Relaxed structures: Si3C2Ge

One point defect at a time was put into Si3C2Ge: Ge-on-Si antisite (site 2 of 3); Ge vacancy; Li interstitial. The perfect cell has 24 atoms. Its lattice was held, and the atoms relaxed.

Si3C2Ge (P21), relaxed in r2SCAN:
{"group": "P2_1", "cell": {"a": 3.288, "b": 5.543, "c": 8.884, "beta": 100.66}, "sites": [["C", "2a", 0.2195, 0.118, 0.439], ["C", "2a", 0.4424, 0.6309, 0.8846], ["Ge", "2a", 0.1127, 0.6318, 0.225], ["Si", "2a", 0.1114, 0.0495, 0.2228], ["Si", "2a", 0.2359, 0.4742, 0.4716], ["Si", "2a", 0.461, 0.9706, 0.9223]]}

A neutral Ge-on-Si antisite (site 2 of 3) in Si3C2Ge (P21), 24-atom cell, relaxed in r2SCAN:
24
Lattice="-3.2883 0 5.5431 -3.2883 0 -5.5431 -1.6441 -8.7306 0" pbc="T T T"
Ge -4.891 -6.74 -3.505
C -3.283 -3.835 -3.427
Si -3.292 -1.958 -3.054
Si -3.288 -8.059 -2.599
Si -4.931 -4.603 -2.624
C -6.577 -7.706 -0.66
C -3.288 -7.721 -0.717
C -4.931 -4.894 -0.655
C -1.646 -4.889 -0.653
Ge -3.307 -1.962 -0.742
Si -4.93 -6.777 -0.264
Si -1.647 -6.774 -0.264
Si -6.574 -4.114 0.143
Si -3.291 -4.111 0.142
Si -1.644 -0.699 0.131
Si -4.934 -0.674 0.183
Ge -4.971 -6.743 2.039
C -1.644 -1.072 1.994
C -3.293 -3.842 2.115
C -4.932 -1.014 2.058
Si -3.284 -1.961 2.488
Ge -3.287 -8.048 2.924
Si -4.934 -4.608 2.92
Ge -3.271 -1.965 4.8

A neutral Ge-on-Si antisite (site 2 of 3) in Si3C2Ge (P21), 24-atom cell, relaxed in PBEsol:
24
Lattice="-3.2006 0 5.5437 -3.2006 0 -5.5437 -1.6003 -8.8371 0" pbc="T T T"
Ge -4.742 -6.764 -3.516
C -3.196 -3.872 -3.433
Si -3.204 -1.996 -3.071
Si -3.2 -8.211 -2.573
Si -4.798 -4.618 -2.603
Ge -3.225 -2.04 -0.751
C -6.402 -7.803 -0.672
C -3.199 -7.822 -0.716
C -4.799 -4.96 -0.661
C -1.603 -4.953 -0.66
Si -4.798 -6.842 -0.279
Si -1.603 -6.838 -0.278
Si -1.598 -0.669 0.144
Si -6.399 -4.211 0.166
Si -3.203 -4.202 0.162
Si -4.803 -0.634 0.2
Ge -4.86 -6.767 2.027
C -1.601 -1.078 1.985
C -3.205 -3.884 2.11
C -4.801 -1.024 2.052
Si -3.198 -2.002 2.472
Ge -3.201 -8.184 2.932
Si -4.804 -4.624 2.942
Ge -3.176 -2.047 4.791

A neutral Ge vacancy in Si3C2Ge (P21), 24-atom cell, relaxed in r2SCAN:
23
Lattice="-3.2883 0 5.5431 -3.2883 0 -5.5431 -1.6441 -8.7306 0" pbc="T T T"
C -3.296 -3.842 -3.458
Ge -4.922 -6.842 -3.407
Si -3.282 -1.928 -3.064
Si -4.928 -4.644 -2.651
Ge -3.282 -1.971 -0.755
C -6.592 -7.684 -0.677
C -3.271 -7.68 -0.673
C -1.644 -4.918 -0.705
C -4.933 -4.886 -0.644
Si -4.933 -6.748 -0.212
Si -1.641 -6.748 -0.184
Si -6.589 -4.125 0.123
Si -3.276 -4.134 0.117
Si -4.924 -0.633 0.183
Si -1.654 -0.625 0.193
C -4.903 -0.995 2.045
C -3.285 -3.892 2.08
C -1.674 -0.993 2.053
Si -3.296 -2.007 2.464
Si -4.946 -4.762 2.78
Si -6.232 -8.013 2.945
Si -3.629 -8.013 2.941
Ge -3.296 -1.968 4.789

A neutral Ge vacancy in Si3C2Ge (P21), 24-atom cell, relaxed in PBEsol:
23
Lattice="-3.2006 0 5.5437 -3.2006 0 -5.5437 -1.6003 -8.8371 0" pbc="T T T"
Ge -4.791 -6.895 -3.427
C -3.204 -3.881 -3.434
Si -3.198 -1.964 -3.087
Si -4.793 -4.695 -2.621
Ge -3.198 -2.046 -0.764
C -6.421 -7.777 -0.725
C -3.18 -7.776 -0.722
C -1.599 -4.969 -0.678
C -4.801 -4.976 -0.615
Si -4.802 -6.859 -0.182
Si -1.598 -6.813 -0.212
Si -6.413 -4.202 0.165
Si -3.188 -4.216 0.161
Si -4.787 -0.58 0.195
Si -1.616 -0.575 0.201
C -4.78 -0.999 2.042
C -1.624 -0.989 2.046
C -3.198 -3.929 2.106
Si -3.206 -2.037 2.439
Si -4.813 -4.837 2.819
Si -6.046 -8.102 2.901
Si -3.556 -8.094 2.897
Ge -3.204 -2.036 4.779

A neutral Li interstitial in Si3C2Ge (P21), 24-atom cell, relaxed in r2SCAN:
25
Lattice="-3.2883 0 5.5431 -3.2883 0 -5.5431 -1.6441 -8.7306 0" pbc="T T T"
Ge -4.918 -6.749 -3.478
C -3.287 -3.79 -3.469
Si -3.284 -1.913 -3.048
Si -4.881 -4.528 -2.674
Si -3.288 -8.069 -2.601
Li -6.576 -5.885 -1.711
C -3.29 -7.757 -0.723
C -6.576 -7.72 -0.729
C -4.94 -4.92 -0.681
C -1.638 -4.915 -0.681
Ge -3.297 -1.992 -0.744
Si -4.882 -6.825 -0.223
Si -1.695 -6.824 -0.225
Si -3.292 -4.151 0.124
Si -6.574 -4.094 0.141
Si -1.645 -0.71 0.149
Si -4.929 -0.672 0.154
C -4.931 -0.999 2.029
C -1.647 -1.023 2.02
Ge -4.945 -6.751 2.067
C -3.291 -3.837 2.085
Si -3.294 -1.947 2.478
Si -3.287 -8.107 2.918
Si -4.985 -4.531 2.87
Ge -3.275 -1.968 4.782

A neutral Li interstitial in Si3C2Ge (P21), 24-atom cell, relaxed in PBEsol:
25
Lattice="-3.2006 0 5.5437 -3.2006 0 -5.5437 -1.6003 -8.8371 0" pbc="T T T"
Ge -4.769 -6.772 -3.481
C -3.199 -3.82 -3.484
Si -3.196 -1.95 -3.069
Si -3.2 -8.225 -2.578
Si -4.754 -4.525 -2.642
Li -6.401 -5.977 -1.723
Ge -3.213 -2.083 -0.76
C -3.202 -7.863 -0.723
C -6.4 -7.814 -0.739
C -4.809 -4.99 -0.688
C -1.593 -4.984 -0.687
Si -4.753 -6.894 -0.229
Si -1.65 -6.894 -0.23
Si -3.203 -4.253 0.145
Si -6.398 -4.19 0.154
Si -1.608 -0.684 0.164
Si -4.789 -0.633 0.164
C -4.797 -1.01 2.016
C -1.605 -1.026 2.014
Ge -4.839 -6.769 2.063
C -3.201 -3.875 2.078
Si -3.205 -1.987 2.46
Si -3.204 -8.234 2.932
Si -4.848 -4.525 2.903
Ge -3.182 -2.048 4.771
